Relaxed structures: La2Pd2Cd

Films of La2Pd2Cd with (101) faces were cut to different thicknesses. Each has the bulk's composition, and bare surfaces. The in-plane lattice was held at the bulk's, and all atoms relaxed.

The (101) surface of La2Pd2Cd (P4/mbm), 3.5 Å film, relaxed in PBEsol:
10
Lattice="7.7487 0 0 0 8.6983 0 0 0 15.9935" pbc="T T F"
La 3.959 5.779 6.47
Pd 6.442 4.704 7.302
Cd 0.482 6.928 7.295
La 6.834 1.501 7.412
Pd 5.529 7.586 7.707
Pd 1.655 2.768 8.287
La 2.96 0.154 8.581
Cd 4.356 3.426 8.698
Pd 2.568 5.65 8.692
La 0.084 4.575 9.524

The (101) surface of La2Pd2Cd (P4/mbm), 5.3 Å film, relaxed in PBEsol:
15
Lattice="7.7487 0 0 0 8.6983 0 0 0 17.7538" pbc="T T F"
La 5.104 6.433 6.85
Pd 1.17 2.938 7.04
La 2.399 0.358 7.641
Cd 3.851 3.461 7.568
Pd 6.726 4.431 7.71
La 6.468 1.425 8.092
Pd 2.757 5.958 8.502
Cd 0 6.903 8.877
Pd 4.992 7.847 9.252
La 1.281 3.682 9.662
Pd 1.023 0.676 10.044
La 5.349 4.75 10.113
Cd 3.898 1.646 10.186
Pd 6.579 2.169 10.714
La 2.645 7.373 10.904

The (101) surface of La2Pd2Cd (P4/mbm), 7.0 Å film, relaxed in PBEsol:
20
Lattice="7.7487 0 0 0 8.6983 0 0 0 19.5141" pbc="T T F"
La 5.255 6.409 6.72
Pd 1.141 2.703 6.936
Cd 3.851 3.44 7.328
Pd 6.741 4.348 7.535
La 2.416 0.337 7.848
Pd 2.819 6.03 8.259
La 6.452 1.402 8.357
Cd 7.742 6.868 8.896
Pd 4.85 7.81 9.201
La 1.351 3.79 9.489
La 5.225 4.769 10.025
Pd 0.975 0.748 10.314
Cd 3.867 1.691 10.618
La 2.578 7.157 11.157
Pd 6.693 2.529 11.255
La 6.291 8.222 11.666
Pd 2.866 4.211 11.979
Cd 7.726 5.119 12.186
Pd 5.016 5.856 12.578
La 1.381 2.15 12.794
